Relaxed structures: Li2BF5

One point defect at a time was put into Li2BF5: B vacancy; F vacancy (4-fold site). The perfect cell has 32 atoms. Its lattice was held, and the atoms relaxed.

Li2BF5 (I41/amd), relaxed in r2SCAN (VASP):
{"group": "I4_1/amd", "origin": 2, "cell": {"a": 5.139, "c": 11.844}, "sites": [["B", "4b", 0, 0.25, 0.375], ["F", "4a", 0, 0.25, 0.875], ["F", "16h", 0, 0.0253, 0.3078], ["Li", "8c", 0, 0, 0]]}

Li2BF5 (I41/amd), relaxed in PBEsol (VASP):
{"group": "I4_1/amd", "origin": 2, "cell": {"a": 5.208, "c": 11.832}, "sites": [["B", "4a", 0, 0.25, 0.875], ["F", "4b", 0, 0.25, 0.375], ["F", "16h", 0, 0.0274, 0.8076], ["Li", "8d", 0, 0, 0.5]]}

Li2BF5 (I41/amd), relaxed in LDA (SIESTA):
{"group": "I4_1/amd", "origin": 2, "cell": {"a": 5.102, "c": 11.508}, "sites": [["B", "4b", 0, 0.25, 0.375], ["F", "4a", 0, 0.25, 0.875], ["F", "16h", 0, 0.0242, 0.3059], ["Li", "8c", 0, 0, 0]]}

A neutral B vacancy in Li2BF5 (I41/amd), 32-atom cell, spin-polarized, relaxed in r2SCAN (VASP) (doubtful: the cell, or its vacuum, may be too small for this result):
{"group": "C222", "cell": {"a": 7.268, "b": 11.844, "c": 7.268}, "sites": [["B", "2c", 0, 0.5, 0.5], ["B", "4k", 0.25, 0.25, 0.2608], ["F", "2b", 0, 0.5, 0], ["F", "2d", 0, 0, 0.5], ["F", "4k", 0.25, 0.25, 0.811], ["F", "8l", 0.1123, 0.4319, 0.6116], ["F", "8l", 0.126, 0.1057, 0.8633], ["F", "8l", 0.136, 0.1853, 0.3775], ["F", "8l", 0.1388, 0.3198, 0.1528], ["Li", "8l", 0.1183, 0.1124, 0.6184], ["Li", "8l", 0.1236, 0.3857, 0.8879]]}

A neutral B vacancy in Li2BF5 (I41/amd), 32-atom cell, spin-polarized, relaxed in PBEsol (VASP) (doubtful: the cell, or its vacuum, may be too small for this result):
{"group": "C222", "cell": {"a": 7.365, "b": 11.832, "c": 7.365}, "sites": [["B", "2c", 0, 0.5, 0.5], ["B", "4k", 0.25, 0.25, 0.2619], ["F", "2b", 0, 0.5, 0], ["F", "2d", 0, 0, 0.5], ["F", "4k", 0.25, 0.25, 0.8135], ["F", "8l", 0.1111, 0.4317, 0.6105], ["F", "8l", 0.1275, 0.1064, 0.8588], ["F", "8l", 0.1361, 0.1856, 0.3772], ["F", "8l", 0.1412, 0.3207, 0.1549], ["Li", "8l", 0.1219, 0.1119, 0.6156], ["Li", "8l", 0.1255, 0.3859, 0.8892]]}

A neutral B vacancy in Li2BF5 (I41/amd), 32-atom cell, spin-polarized, relaxed in LDA (SIESTA) (doubtful: the cell, or its vacuum, may be too small for this result):
{"group": "C222", "cell": {"a": 7.216, "b": 11.508, "c": 7.216}, "sites": [["B", "2c", 0, 0.5, 0.5], ["B", "4k", 0.25, 0.25, 0.2587], ["F", "2b", 0, 0.5, 0], ["F", "2d", 0, 0, 0.5], ["F", "4k", 0.25, 0.25, 0.8121], ["F", "8l", 0.1127, 0.4299, 0.6126], ["F", "8l", 0.1198, 0.1063, 0.8662], ["F", "8l", 0.1355, 0.1836, 0.3764], ["F", "8l", 0.1378, 0.3216, 0.1505], ["Li", "8l", 0.1214, 0.1136, 0.6195], ["Li", "8l", 0.1273, 0.3865, 0.8881]]}

A neutral F vacancy (4-fold site) in Li2BF5 (I41/amd), 32-atom cell, spin-polarized, relaxed in r2SCAN (VASP):
{"group": "C222", "cell": {"a": 7.268, "b": 11.844, "c": 7.268}, "sites": [["B", "2a", 0, 0, 0], ["B", "2c", 0, 0.5, 0.5], ["B", "4k", 0.25, 0.25, 0.7516], ["F", "2d", 0, 0, 0.5], ["F", "4k", 0.25, 0.25, 0.2554], ["F", "8l", 0.1105, 0.068, 0.113], ["F", "8l", 0.1128, 0.4323, 0.3891], ["F", "8l", 0.1343, 0.3151, 0.8648], ["F", "8l", 0.1401, 0.1811, 0.6397], ["Li", "8l", 0.1253, 0.123, 0.3779], ["Li", "8l", 0.1294, 0.3682, 0.13]]}

A neutral F vacancy (4-fold site) in Li2BF5 (I41/amd), 32-atom cell, spin-polarized, relaxed in PBEsol (VASP):
{"group": "C222", "cell": {"a": 7.365, "b": 11.832, "c": 7.365}, "sites": [["B", "2a", 0, 0, 0], ["B", "2c", 0, 0.5, 0.5], ["B", "4k", 0.25, 0.25, 0.7519], ["F", "2d", 0, 0, 0.5], ["F", "4k", 0.25, 0.25, 0.2558], ["F", "8l", 0.1102, 0.068, 0.1119], ["F", "8l", 0.112, 0.4323, 0.3897], ["F", "8l", 0.1359, 0.3158, 0.8642], ["F", "8l", 0.1404, 0.1816, 0.6404], ["Li", "8l", 0.1246, 0.1229, 0.377], ["Li", "8l", 0.1296, 0.367, 0.1315]]}

A neutral F vacancy (4-fold site) in Li2BF5 (I41/amd), 32-atom cell, spin-polarized, relaxed in LDA (SIESTA):
{"group": "C222", "cell": {"a": 7.216, "b": 11.508, "c": 7.216}, "sites": [["B", "2a", 0, 0, 0], ["B", "2c", 0, 0.5, 0.5], ["B", "4k", 0.25, 0.25, 0.7519], ["F", "2d", 0, 0, 0.5], ["F", "4k", 0.25, 0.25, 0.2562], ["F", "8l", 0.1115, 0.0699, 0.1135], ["F", "8l", 0.1135, 0.4304, 0.3885], ["F", "8l", 0.1333, 0.3167, 0.8664], ["F", "8l", 0.1398, 0.1791, 0.6394], ["Li", "8l", 0.125, 0.1234, 0.3771], ["Li", "8l", 0.1286, 0.3692, 0.1296]]}
